Relaxed structures: ScCuZnAl

In ScCuZnAl, every Cu atom was replaced by Li, Ag or Au. Each began in the structure of ScCuZnAl, and the atoms and the lattice relaxed within its symmetry.

ScCuZnAl (F-43m), relaxed in SCAN (GPAW):
{"group": "F-43m", "cell": {"a": 6.228}, "sites": [["Al", "4b", 0, 0, 0.5], ["Cu", "4c", 0.25, 0.25, 0.25], ["Sc", "4a", 0, 0, 0], ["Zn", "4d", 0.25, 0.25, 0.75]]}

ScLiZnAl (F-43m), relaxed in PBEsol (our DFT code):
{"group": "F-43m", "cell": {"a": 6.314}, "sites": [["Al", "4b", 0, 0, 0.5], ["Li", "4c", 0.25, 0.25, 0.25], ["Sc", "4a", 0, 0, 0], ["Zn", "4d", 0.25, 0.25, 0.75]]}

ScLiZnAl (F-43m), relaxed in LDA (Quantum ESPRESSO):
{"group": "F-43m", "cell": {"a": 6.227}, "sites": [["Al", "4b", 0, 0, 0.5], ["Li", "4c", 0.25, 0.25, 0.25], ["Sc", "4a", 0, 0, 0], ["Zn", "4d", 0.25, 0.25, 0.75]]}

ScLiZnAl (F-43m), relaxed in SCAN (GPAW):
{"group": "F-43m", "cell": {"a": 6.346}, "sites": [["Al", "4b", 0, 0, 0.5], ["Li", "4c", 0.25, 0.25, 0.25], ["Sc", "4a", 0, 0, 0], ["Zn", "4d", 0.25, 0.25, 0.75]]}

ScLiZnAl (F-43m), relaxed in HSE06 (our DFT code):
{"group": "F-43m", "cell": {"a": 6.383}, "sites": [["Al", "4b", 0, 0, 0.5], ["Li", "4c", 0.25, 0.25, 0.25], ["Sc", "4a", 0, 0, 0], ["Zn", "4d", 0.25, 0.25, 0.75]]}

ScAgZnAl (F-43m), relaxed in SCAN (GPAW):
{"group": "F-43m", "cell": {"a": 6.437}, "sites": [["Ag", "4c", 0.25, 0.25, 0.25], ["Al", "4b", 0, 0, 0.5], ["Sc", "4a", 0, 0, 0], ["Zn", "4d", 0.25, 0.25, 0.75]]}

ScAuZnAl (F-43m), relaxed in LDA (Quantum ESPRESSO):
{"group": "F-43m", "cell": {"a": 6.353}, "sites": [["Al", "4b", 0, 0, 0.5], ["Au", "4c", 0.25, 0.25, 0.25], ["Sc", "4a", 0, 0, 0], ["Zn", "4d", 0.25, 0.25, 0.75]]}

ScAuZnAl (F-43m), relaxed in SCAN (GPAW):
{"group": "F-43m", "cell": {"a": 6.419}, "sites": [["Al", "4b", 0, 0, 0.5], ["Au", "4c", 0.25, 0.25, 0.25], ["Sc", "4a", 0, 0, 0], ["Zn", "4d", 0.25, 0.25, 0.75]]}

ScAuZnAl (F-43m), relaxed in HSE06 (our DFT code):
{"group": "F-43m", "cell": {"a": 6.484}, "sites": [["Al", "4b", 0, 0, 0.5], ["Au", "4c", 0.25, 0.25, 0.25], ["Sc", "4a", 0, 0, 0], ["Zn", "4d", 0.25, 0.25, 0.75]]}

ScAgZnAl (F-43m), held on the lattice of ScCuZnAl, relaxed in SCAN (GPAW):
{"group": "F-43m", "cell": {"a": 6.228}, "sites": [["Ag", "4c", 0.25, 0.25, 0.25], ["Al", "4b", 0, 0, 0.5], ["Sc", "4a", 0, 0, 0], ["Zn", "4d", 0.25, 0.25, 0.75]]}
